KNaMg2As2 (P4mm)

The starting structure is that of KMgSb (P4/nmm), with half of the K replaced by Na and Sb replaced by As in one ordered arrangement.

PBEsol: plane-wave DFT (Quantum ESPRESSO), gave the structure
G0W0@LDA: many-body GW (ABINIT), at the PBEsol geometry
PET-OMAD-S: machine-learned potential, relaxed for itself
TPSS: meta-GGA DFT (VASP), at the PBEsol geometry

Computing times, on virtual CPUs of a shared server
Method | k-points | One run
PBEsol (Quantum ESPRESSO) | 6×6×3 | 2.7 min on 1 CPU
TPSS (VASP) | 6×6×3 | not given
HSE03 (VASP) | 3×3×2 | not given
G0W0@LDA (ABINIT) | 3×3×2 | not given
PET-OMAD-S | n/a | under 1 s on 1 CPU
One run is the wall time to compute the 6-atom cell from scratch, at fixed geometry with those k-points, plus any analysis of its bands, orbitals and charges, which differs between methods.

The G0W0@LDA gap is rough, as its k-mesh is coarse.

Property | Method and value
Band gap (eV) | PBEsol gives 0.97, G0W0@LDA gives 1.53, TPSS gives 1.21
Formation energy (eV/atom) | PBEsol gives −0.641, PET-OMAD-S gives −0.645
Volume per atom (Å³) | PBEsol gives 24.68, PET-OMAD-S gives 24.73
Bulk modulus (GPa) | PET-OMAD-S gives 30
Harmonic-mean electron mass (m_e) | PBEsol gives 0.125, TPSS gives 0.149

In PBEsol the gap is direct; the valence edge is mainly As p; the conduction edge is mainly Na s and As s.

At 0 K, PET-OMAD-S finds no imaginary vibration in a supercell of 24 atoms.

The crystal is tetragonal (P4mm). Its primitive cell in extended XYZ format, in Å:
6
Lattice="0 0 4.455 -4.455 0 0 0 -7.4618 0" pbc="T T T"
Na -2.227 -2.643 2.227
Mg -2.227 -0.017 0
Mg 0 -0.017 2.227
K 0 -4.752 0
As -2.227 -5.955 2.227
As 0 -1.539 0